Relaxed structures: Hf2S

In Hf2S, one Hf atom in 16 was replaced by Sr or In. All runs used one cell of 24 atoms, in which the atoms and the lattice relaxed.

Sr substituting for Hf in Hf2S (P63/mmc), 1 in 16, relaxed in r2SCAN:
{"group": "P3m1", "cell": {"a": 6.825, "c": 11.914}, "sites": [["Hf", "1a", 0, 0, 0.4017], ["Hf", "1c", "2/3", "1/3", 0.5998], ["Hf", "1c", "2/3", "1/3", 0.8994], ["Hf", "3d", 0.0001, 0.5001, 0.0963], ["Hf", "3d", 0.0006, 0.5003, 0.4036], ["Hf", "3d", 0.1659, 0.3317, 0.5995], ["Hf", "3d", 0.1709, 0.3419, 0.8938], ["S", "1b", "1/3", "2/3", 0.2479], ["S", "1b", "1/3", "2/3", 0.7442], ["S", "3d", 0.3348, 0.1674, 0.7475], ["S", "3d", 0.3458, 0.1729, 0.2612], ["Sr", "1a", 0, 0, 0.1014]]}

Sr substituting for Hf in Hf2S (P63/mmc), 1 in 16, relaxed in PBEsol:
{"group": "P3m1", "cell": {"a": 6.749, "c": 11.817}, "sites": [["Hf", "1a", 0, 0, 0.4006], ["Hf", "1c", "2/3", "1/3", 0.6005], ["Hf", "1c", "2/3", "1/3", 0.8983], ["Hf", "3d", 0.0018, 0.5009, 0.4026], ["Hf", "3d", 0.1654, 0.3308, 0.6006], ["Hf", "3d", 0.1723, 0.3446, 0.8926], ["Hf", "3d", 0.5015, 0.0029, 0.099], ["S", "1b", "1/3", "2/3", 0.2474], ["S", "1b", "1/3", "2/3", 0.7429], ["S", "3d", 0.3349, 0.1675, 0.7484], ["S", "3d", 0.3452, 0.1726, 0.2602], ["Sr", "1a", 0, 0, 0.1]]}

In substituting for Hf in Hf2S (P63/mmc), 1 in 16, relaxed in r2SCAN:
{"group": "P3m1", "cell": {"a": 6.756, "c": 11.825}, "sites": [["Hf", "1a", 0, 0, 0.4008], ["Hf", "1c", "2/3", "1/3", 0.6013], ["Hf", "1c", "2/3", "1/3", 0.8997], ["Hf", "3d", 0.1659, 0.3318, 0.6006], ["Hf", "3d", 0.171, 0.342, 0.8962], ["Hf", "3d", 0.5003, 0.0005, 0.4021], ["Hf", "3d", 0.5024, 0.0048, 0.101], ["In", "1a", 0, 0, 0.0759], ["S", "1b", "1/3", "2/3", 0.2485], ["S", "1b", "1/3", "2/3", 0.7465], ["S", "3d", 0.3327, 0.1663, 0.7513], ["S", "3d", 0.3393, 0.1697, 0.2578]]}

In substituting for Hf in Hf2S (P63/mmc), 1 in 16, relaxed in PBEsol:
{"group": "P3m1", "cell": {"a": 6.683, "c": 11.75}, "sites": [["Hf", "1a", 0, 0, 0.4003], ["Hf", "1c", "2/3", "1/3", 0.6024], ["Hf", "1c", "2/3", "1/3", 0.8979], ["Hf", "3d", 0.0001, 0.5001, 0.4011], ["Hf", "3d", 0.1657, 0.3314, 0.6017], ["Hf", "3d", 0.171, 0.342, 0.8953], ["Hf", "3d", 0.5029, 0.0058, 0.102], ["In", "1a", 0, 0, 0.0774], ["S", "1b", "1/3", "2/3", 0.2484], ["S", "1b", "1/3", "2/3", 0.7461], ["S", "3d", 0.3324, 0.1662, 0.7514], ["S", "3d", 0.3395, 0.1698, 0.2576]]}
